TiFe4Au (F-43m)

This crystal was built from TiCo4Au (F-43m) by replacing Co by Fe.

Our DFT code relaxed the cell in r2SCAN, with our DFT code's soft PAW datasets, plane waves to 500 eV, Gaussian smearing of 0.1 eV. A copy was also relaxed with the machine-learned potential MACE-MPA-0.

Computing times, on virtual CPUs of a shared AMD EPYC server
Method | k-points | One run
r2SCAN (our DFT code) | 9×9×9 | 63 s on 1 CPU
TM (VASP) | 9×9×9 | not given
r2SCAN+rVV10 (our DFT code) | 9×9×9 | 47 s on 1 CPU
MACE-MPA-0 | n/a | under 1 s on 1 CPU
PBEsol+DMFT (w2dynamics) | 10×10×10 | not given
One run is the wall time to compute the 6-atom cell from scratch, at fixed geometry with those k-points, plus any analysis of its bands, orbitals and charges, which differs between methods. DMFT's k-points and times are for primitive cells, which can have fewer atoms, and one run covers its bands and all the iterations of its loop.

r2SCAN tends to overstate a metal's moments. The spins were started parallel, and another order may lie lower.

Property | Method and value
Formation energy (eV/atom) | MACE-MPA-0 gives −0.124
Volume per atom (Å³) | MACE-MPA-0 gives 13.33
Bulk modulus (GPa) | MACE-MPA-0 gives 149

The force field EAM disagrees on the bulk modulus, giving 191 GPa. LDA in the program GPAW has no result, as it didn't converge within the allowed steps. The hybrid HSE06 in our DFT code has no result, as its electronic state failed the program's own checks. Dynamical mean-field theory (PBEsol+DMFT in w2dynamics; U = 6.6 eV and J = 0.82 eV on Fe d; U = 3.7 eV and J = 0.57 eV on Ti d) describes the paramagnet at 600 K. Such results depend on U and J. The paramagnet is a metal whose quasiparticles are damped, so its mass enhancement is rough. It has a mass enhancement of 3.6 and unscreened d moments of up to 1.5 μB.

At 0 K, r2SCAN finds no imaginary vibration at the zone centre.

The crystal is cubic (F-43m). Its primitive cell in JSON:
{"lattice_angstrom": [[0.0, 3.4278, 3.4278], [3.4278, 0.0, 3.4278], [3.4278, 3.4278, 0.0]], "species": ["Ti", "Fe", "Fe", "Fe", "Fe", "Au"], "fractional": [[0.0, 0.0, 0.0], [0.3737, 0.879, 0.3737], [0.3737, 0.3737, 0.879], [0.3737, 0.3737, 0.3737], [0.879, 0.3737, 0.3737], [0.75, 0.75, 0.75]]}